Crystal record: EuFe4P2 (P42/mnm)

The starting structure is that of DyNi4As2 (P42/mnm), with Dy replaced by Eu, Ni replaced by Fe, and As replaced by P.

Method
VASP relaxed the atoms and the lattice in PBE+U, with PBE PAW potentials (P, Fe_pv, Eu), a 520 eV cutoff, Gaussian smearing of 0.1 eV, U = 6 eV on Eu f and 4×4×7 k-points along the computed cell's own vectors. The spins are collinear and spin–orbit coupling is left out, so no moment has an orbital part. An atom's moment is the part within a sphere round it, so the atoms' moments needn't add up to the cell's. In a test, such moments on V to Ni lay typically 0.2 to 0.4 μB from measured ordered moments.

Computing times, on virtual CPUs of a shared Intel Xeon server
Method | k-points | Work | Runs | Total CPU time
PBE+U (VASP) | 4×4×7 | 1 cell of 14 atoms, relaxed | 6 | 8.1 h
A total includes any relaxation, mostly from another method's geometry, and further runs for band edges, spin states, other properties or references, whose cells and meshes can differ.

The PBE+U formation energy is against the pure elements, each relaxed by the same method, and has no fitted corrections. In a test on known compounds, such values lay typically 0.05 eV per atom from measured enthalpies, and over 0.18 in one case of ten. It doesn't show whether the crystal is stable against other compounds.

Structure
The crystal is tetragonal, P42/mnm (No. 136), with a = 7.175 Å, c = 3.631 Å. These and the sites are of the conventional cell, and the computed one has 14 atoms.

Element | Site | Position | Spin moment in PBE+U (μB)
P | 4g | 0.2209, 0.7791, 0 | 0.05
Fe | 8i | 0.0823, 0.3450, 0 | −1.43
Eu | 2b | 0, 0, 1/2 | 6.65

Results
Property | Method and value
Net spin moment of the 14-atom cell | PBE+U gives 3.17 μB
Formation energy | PBE+U gives −0.464 eV/atom
Volume | PBE+U gives 13.35 Å³ per atom

In PBE+U the state given has antiparallel spins that don't cancel, and no gap or one of under 0.1 eV. Its spins started with sizes of 3 μB on Fe and 7 μB on Eu. The crystal was relaxed from a start with the spin of Eu opposed to those of the 3d metals. No other order was tried, so the true one is left open. The relaxation kept the symmetry of the atoms and their starting spins. Any distortions of under 0.02 Å were then averaged out.